W2Mo2Se3Te5 (P3m1)

The starting structure is that of MoTe2 (P6_3/mmc), with 3/8 of the Te replaced by Se and 1/2 of the Mo replaced by W in one ordered arrangement.

How was it computed?
rev-vdW-DF2: plane-wave DFT (VASP), gave the structure

Computing times, on virtual CPUs of a shared server
Method | k-points | One run
rev-vdW-DF2 (VASP) | 9×9×1 | 2.7 min on 8 CPUs
One run is the wall time to compute the 12-atom cell from scratch, at fixed geometry with those k-points, plus any analysis of its bands, orbitals and charges, which differs between methods.

Where are the atoms?
The crystal is trigonal (P3m1). Its primitive cell in POSCAR format:
W2Mo2Se3Te5
1.0
3.4442 0 0
-1.7221 2.9828 0
0 0 27.459
Se Mo Te W
3 2 5 2
Direct
0.6667 0.3333 0.0609
0.6667 0.3333 0.1802
0.3333 0.6667 0.9467
0.6667 0.3333 0.3674
0.6667 0.3333 0.8879
0.3333 0.6667 0.3
0.3333 0.6667 0.4347
0.3333 0.6667 0.8201
0.6667 0.3333 0.5595
0.6667 0.3333 0.695
0.3333 0.6667 0.1205
0.3333 0.6667 0.6273

What does the calculation predict?
Property | rev-vdW-DF2
Formation energy (eV/atom) | −0.305